Relaxed structures: Zr3TiO8

One point defect at a time was put into Zr3TiO8: O vacancy (4-fold site); Zr vacancy (8-fold site); Li interstitial. The perfect cell has 24 atoms. Its lattice was held, and the atoms relaxed.

A neutral O vacancy (4-fold site) in Zr3TiO8 (I-42m), 24-atom cell, relaxed in PBE:
23
Lattice="2.535 2.535 -5.2805 -2.535 -2.535 -5.2805 -5.0701 5.0701 0" pbc="T T T"
Zr -2.532 2.532 -10.531
O -3.588 3.588 -8.883
O -1.513 1.513 -8.808
Zr -5.047 2.539 -7.889
Zr -2.539 5.047 -7.889
O -1.036 -0.997 -6.958
O 0.997 1.036 -6.958
O -3.938 1.079 -6.921
O -1.079 3.938 -6.921
O -3.651 3.651 -6.211
Ti -2.447 2.447 -5.31
Zr -5.03 5.03 -5.288
O -1.433 -1.403 -4.334
O -3.682 1.416 -4.329
O 1.403 1.433 -4.334
O -1.416 3.682 -4.329
O -1.129 1.129 -3.777
O -4.094 4.094 -3.51
Zr -2.505 0.015 -2.682
Zr -0.015 2.505 -2.682
O -1.117 1.117 -1.006
O -3.912 3.912 -0.934
Ti -5.061 5.061 -0.015

A neutral Zr vacancy (8-fold site) in Zr3TiO8 (I-42m), 24-atom cell, spin-polarized, relaxed in PBE:
{"group": "Amm2", "cell": {"a": 7.17, "b": 7.17, "c": 10.561}, "sites": [["O", "4c", 0.2259, 0, 0.3418], ["O", "4c", 0.2396, 0, 0.0882], ["O", "4c", 0.2892, 0, 0.6103], ["O", "4c", 0.3119, 0, 0.8366], ["O", "4d", 0, 0.1712, 0.8813], ["O", "4d", 0, 0.236, 0.1443], ["O", "4e", 0.5, 0.2072, 0.1651], ["O", "4e", 0.5, 0.2229, 0.4207], ["Ti", "2a", 0, 0, 0.0225], ["Ti", "2b", 0.5, 0, 0.5068], ["Zr", "2b", 0.5, 0, 0.0019], ["Zr", "8f", 0.2391, 0.2478, 0.248]]}

A neutral Li interstitial in Zr3TiO8 (I-42m), 24-atom cell, spin-polarized, relaxed in PBE:
25
Lattice="2.535 2.535 -5.2805 -2.535 -2.535 -5.2805 -5.0701 5.0701 0" pbc="T T T"
O -1.555 1.465 -8.926
O -3.605 3.515 -8.926
Zr -0.014 2.364 -7.933
Zr -2.706 5.056 -7.933
O -4.062 1.008 -7.181
O -1.099 3.971 -7.181
O -1.191 -1.191 -6.78
O 1.1 1.1 -6.78
O -1.362 1.271 -6.372
O -3.799 3.709 -6.372
Ti -2.58 2.49 -5.628
Zr -0.045 5.025 -5.346
Zr -0.045 -0.045 -5.166
O -3.666 1.404 -4.568
O -1.494 3.576 -4.568
O -1.439 -1.439 -4.186
O 1.349 1.349 -4.186
O -1.141 1.05 -3.595
O -4.02 3.93 -3.595
Li -2.58 2.49 -3.193
Zr 0.08 2.459 -2.652
Zr -2.611 5.15 -2.652
O -1.234 1.143 -0.977
O -3.927 3.837 -0.977
Ti -0.045 -0.045 -0.108
